Relaxed structures: Cr2Al

In Cr2Al, one Al atom in 9 was replaced by V or Ir. All runs used one cell of 27 atoms, in which the atoms and the lattice relaxed.

Cr2Al (I4/mmm), relaxed in r2SCAN-L (VASP):
{"group": "I4/mmm", "cell": {"a": 2.923, "c": 8.617}, "sites": [["Al", "2a", 0, 0, 0], ["Cr", "4e", 0, 0, 0.3154]]}

V substituting for Al in Cr2Al (I4/mmm), 1 in 9, relaxed in r2SCAN (our DFT code):
{"group": "I4/mmm", "cell": {"a": 8.755, "c": 8.674}, "sites": [["Al", "8h", 0.1699, 0.1699, 0.5], ["Al", "8i", 0, 0.33, 0], ["Cr", "4e", 0, 0, 0.3236], ["Cr", "16m", 0.1622, 0.1622, 0.1836], ["Cr", "16n", 0, 0.3336, 0.3152], ["V", "2a", 0, 0, 0]]}

V substituting for Al in Cr2Al (I4/mmm), 1 in 9, relaxed in PBEsol (our DFT code):
{"group": "I4/mmm", "cell": {"a": 8.726, "c": 8.618}, "sites": [["Al", "8h", 0.1699, 0.1699, 0.5], ["Al", "8i", 0, 0.3301, 0], ["Cr", "4e", 0, 0, 0.3241], ["Cr", "16m", 0.1621, 0.1621, 0.1834], ["Cr", "16n", 0, 0.3338, 0.3154], ["V", "2a", 0, 0, 0]]}

V substituting for Al in Cr2Al (I4/mmm), 1 in 9, relaxed in r2SCAN-L (VASP):
{"group": "I4/mmm", "cell": {"a": 8.737, "c": 8.659}, "sites": [["Al", "8h", 0.1699, 0.1699, 0.5], ["Al", "8i", 0, 0.3304, 0], ["Cr", "4e", 0, 0, 0.3238], ["Cr", "16m", 0.1623, 0.1623, 0.1835], ["Cr", "16n", 0, 0.3336, 0.3154], ["V", "2a", 0, 0, 0]]}

V substituting for Al in Cr2Al (I4/mmm), 1 in 9, relaxed in HSE06 (our DFT code):
{"group": "I4/mmm", "cell": {"a": 8.684, "c": 8.703}, "sites": [["Al", "8h", 0.1693, 0.1693, 0.5], ["Al", "8i", 0, 0.3299, 0], ["Cr", "4e", 0, 0, 0.3203], ["Cr", "16m", 0.1615, 0.1615, 0.1839], ["Cr", "16n", 0, 0.3332, 0.3138], ["V", "2a", 0, 0, 0]]}

Ir substituting for Al in Cr2Al (I4/mmm), 1 in 9, relaxed in r2SCAN (our DFT code):
{"group": "I4/mmm", "cell": {"a": 8.763, "c": 8.68}, "sites": [["Al", "8h", 0.1673, 0.1673, 0.5], ["Al", "8i", 0, 0.3319, 0], ["Cr", "4e", 0, 0, 0.3201], ["Cr", "16m", 0.1653, 0.1653, 0.1844], ["Cr", "16n", 0, 0.333, 0.3155], ["Ir", "2a", 0, 0, 0]]}

Ir substituting for Al in Cr2Al (I4/mmm), 1 in 9, relaxed in PBEsol (our DFT code):
{"group": "I4/mmm", "cell": {"a": 8.745, "c": 8.608}, "sites": [["Al", "8h", 0.1673, 0.1673, 0.5], ["Al", "8i", 0, 0.332, 0], ["Cr", "4e", 0, 0, 0.3199], ["Cr", "16m", 0.1655, 0.1655, 0.1838], ["Cr", "16n", 0, 0.3329, 0.3155], ["Ir", "2a", 0, 0, 0]]}

Ir substituting for Al in Cr2Al (I4/mmm), 1 in 9, relaxed in r2SCAN-L (VASP):
{"group": "I4/mmm", "cell": {"a": 8.751, "c": 8.665}, "sites": [["Al", "8h", 0.1673, 0.1673, 0.5], ["Al", "8i", 0, 0.3322, 0], ["Cr", "4e", 0, 0, 0.3206], ["Cr", "16m", 0.1657, 0.1657, 0.1846], ["Cr", "16n", 0, 0.3329, 0.3157], ["Ir", "2a", 0, 0, 0]]}

Ir substituting for Al in Cr2Al (I4/mmm), 1 in 9, relaxed in HSE06 (our DFT code):
{"group": "I4/mmm", "cell": {"a": 8.679, "c": 8.741}, "sites": [["Al", "8h", 0.1666, 0.1666, 0.5], ["Al", "8i", 0, 0.3311, 0], ["Cr", "4e", 0, 0, 0.3188], ["Cr", "16m", 0.1651, 0.1651, 0.1862], ["Cr", "16n", 0, 0.3329, 0.3143], ["Ir", "2a", 0, 0, 0]]}
